Pt4AgAuIn2 (P4/mmm)

This crystal was built from Pt4AgCuIn2 (P4/mmm; itself made from Pt2CuIn by substitution) by replacing Cu by Au.

Method
The geometry is from LDA (Quantum ESPRESSO, 50 Ry cutoff) under symmetry constraints. Values from the machine-learned potential PET-OMat-S follow a separate relaxation.

Computing times, on virtual CPUs of a shared server
Method | k-points | One run
LDA (Quantum ESPRESSO) | 10×10×5 | 1.8 min on 8 CPUs
revTPSS (VASP) | 10×10×5 | not given
PET-OMat-S | n/a | under 1 s on 1 CPU
One run is the wall time to compute the 8-atom cell from scratch, at fixed geometry with those k-points, plus any analysis of its bands, orbitals and charges, which differs between methods.

The density of states is a broadened average over interpolated bands, and can be 20% or more from the value at the Fermi level itself.

Structure
{"space_group": "P4/mmm (No. 123)", "abc_angstrom": [4.062, 4.062, 7.735], "angles": [90, 90, 90], "sites": [["Au", "1b", 0, 0, 0.5], ["Ag", "1a", 0, 0, 0], ["In", "1c", 0.5, 0.5, 0], ["In", "1d", 0.5, 0.5, 0.5], ["Pt", "4i", 0, 0.5, 0.2493]]}

Stability
At 0 K, PET-OMat-S finds no imaginary vibration in a supercell of 32 atoms.

Properties
Formation energy (eV/atom): LDA gives −0.335, PET-OMat-S gives −0.315
Volume per atom (Å³): LDA gives 15.95, PET-OMat-S gives 17.18
Bulk modulus (GPa): PET-OMat-S gives 158
Density of states at E_F (states/eV per atom): LDA gives 0.19

It has no band gap in LDA.